Crystal record: MnV3Fe4Co4Si4 (P-43m)

This crystal was built from VFeCoSi (F-43m) by replacing 25% of the V by Mn in an ordered pattern.

Method
VASP relaxed the cell in PBE, with PBE PAW potentials (Si, V_sv, Mn_pv, Fe, Co), a 500 eV cutoff, Gaussian smearing of 0.1 eV. A copy was also relaxed with the machine-learned potential PET-OMat-S.

Computing times, on virtual CPUs of a shared server
Method | k-points | One run
PBE (VASP) | 5×5×5 | 3.3 min on 4 CPUs
PET-OMat-S | n/a | under 1 s on 1 CPU
One run is the wall time to compute the 16-atom cell from scratch, at fixed geometry with those k-points, plus any analysis of its bands, orbitals and charges, which differs between methods.

The formation energy's elemental references include antiferromagnetic fcc Mn. Bulk MnV3Fe4Co4Si4 was computed with parallel spins. At its relaxed geometry under PBE, one antiparallel start ends about 135 meV per magnetic atom higher, and no other order was tried.

Structure
The crystal is cubic (P-43m). Its primitive cell in extended XYZ format, in Å:
16
Lattice="5.6396 0 0 0 -5.6396 0 0 0 -5.6396" pbc="T T T"
Si 0 0 0
Si 0 -2.82 -2.82
Si 2.82 0 -2.82
Si 2.82 -2.82 0
Mn 2.82 -2.82 -2.82
V 2.82 0 0
V 0 -2.82 0
V 0 0 -2.82
Fe 1.388 -4.251 -4.251
Fe 1.388 -1.388 -1.388
Fe 4.251 -4.251 -1.388
Fe 4.251 -1.388 -4.251
Co 4.23 -1.41 -1.41
Co 4.23 -4.23 -4.23
Co 1.41 -1.41 -4.23
Co 1.41 -4.23 -1.41

Stability
At 0 K, PET-OMat-S finds no imaginary vibration at the zone centre. Its PBE energy of mixing from VFeCoSi and MnFeCoSi in the F-43m structure is −9 meV/atom.

Properties
Formation energy (eV/atom): PBE gives −0.468, PET-OMat-S gives −0.460
Spin moment per atom (μB): PBE gives 0.62
Volume per atom (Å³): PBE gives 11.21, PET-OMat-S gives 11.18
Bulk modulus (GPa): PET-OMat-S gives 225

It has no band gap in PBE, and the states at the Fermi level are mainly Fe d, V d and Co d.